Relaxed structures: MgTiFe4

In MgTiFe4, every Ti atom was replaced by V, Zr or Hf. Each began in the structure of MgTiFe4, and the atoms and the lattice relaxed within its symmetry.

MgVFe4 (F-43m), spin-polarized, relaxed in PBEsol (doubtful):
{"group": "F-43m", "cell": {"a": 6.628}, "sites": [["Fe", "16e", 0.1249, 0.1249, 0.6249], ["Mg", "4a", 0, 0, 0], ["V", "4c", 0.25, 0.25, 0.25]]}

MgZrFe4 (F-43m), spin-polarized, relaxed in PBEsol:
{"group": "F-43m", "cell": {"a": 6.813}, "sites": [["Fe", "16e", 0.1257, 0.1257, 0.6257], ["Mg", "4a", 0, 0, 0], ["Zr", "4c", 0.25, 0.25, 0.25]]}

MgHfFe4 (F-43m), spin-polarized, relaxed in HISS (doubtful):
{"group": "F-43m", "cell": {"a": 7.217}, "sites": [["Fe", "16e", 0.1245, 0.1245, 0.6245], ["Hf", "4c", 0.25, 0.25, 0.25], ["Mg", "4a", 0, 0, 0]]}

MgVFe4 (F-43m), held on the lattice of MgTiFe4, spin-polarized, relaxed in r2SCAN (doubtful):
{"group": "F-43m", "cell": {"a": 6.888}, "sites": [["Fe", "16e", 0.1258, 0.1258, 0.6258], ["Mg", "4a", 0, 0, 0], ["V", "4c", 0.25, 0.25, 0.25]]}

MgVFe4 (F-43m), held on the lattice of MgTiFe4, spin-polarized, relaxed in PBEsol (doubtful):
{"group": "F-43m", "cell": {"a": 6.675}, "sites": [["Fe", "16e", 0.125, 0.125, 0.625], ["Mg", "4a", 0, 0, 0], ["V", "4c", 0.25, 0.25, 0.25]]}
